Crystal record: TlPbBr3 (Cmcm)

The starting structure is a calculated one, made by putting other elements into a structure from the Materials Project or the Crystallography Open Database and relaxing it with the learned potential PET-OMat.

Our DFT code relaxed the cell in HSE06, with our DFT code's soft PAW datasets, plane waves to 420 eV, Gaussian smearing of 0.02 eV. That geometry also served for the hybrid HISS+SOC (our DFT code). A copy was also relaxed with r2SCAN (our DFT code).

Computing times, on virtual CPUs of a shared AMD EPYC server
Method | k-points | One run
HSE06 (our DFT code) | 7×7×3 | 50 s on 8 CPUs
HSE06 (VASP) | 4×4×2 | not given
r2SCAN (our DFT code) | 7×7×3 | 74 s on 1 CPU
r2SCAN+rVV10 (our DFT code) | 7×7×3 | 36 s on 1 CPU
HISS+SOC (our DFT code) | 4×4×2 | 2 min on 6 CPUs
One run is the wall time to compute the 10-atom cell from scratch, at fixed geometry with those k-points, plus any analysis of its bands, orbitals and charges, which differs between methods. Semilocal runs correct the energies, forces and stresses of HSE06 (VASP) for a coarse k-mesh, and a single run's time leaves them out.

The formation energy's elemental references include the Br2 molecule. HISS is a doubly range-separated hybrid on PBE, with exact exchange only at middle range.

data_TlPbBr3
_symmetry_space_group_name_H-M 'Cmcm'
_symmetry_Int_Tables_number 63
_cell_length_a 4.436
_cell_length_b 14.581
_cell_length_c 11.203
_cell_angle_alpha 90
_cell_angle_beta 90
_cell_angle_gamma 90
loop_
_atom_site_label
_atom_site_fract_x
_atom_site_fract_y
_atom_site_fract_z
Br1 0 0.0792 0.25
Br2 0 0.3629 0.0568
Tl1 0 0.747 0.25
Pb1 0 0 0

Tl has 8 Br at 3.30 to 3.79 Å; Pb has 6 Br at 3.03 to 3.05 Å.

At 0 K, PBEsol in our DFT code finds no imaginary vibration at the zone centre, though the machine-learned potential PET-OMat-S finds almost no stiffness against one strain.

Property | HSE06 | r2SCAN | HISS+SOC
Band gap (eV) | 3.28 | 2.85 | 2.95
Formation energy (eV/atom) | −1.038 | −1.160 | n/a
Volume per atom (Å³) | 36.23 | 35.18 | n/a
Harmonic-mean electron mass (m_e) | n/a | 0.452 | n/a
Harmonic-mean hole mass (m_e) | n/a | 0.72 | n/a

In HSE06 the gap is indirect; the conduction edge is mainly Pb p.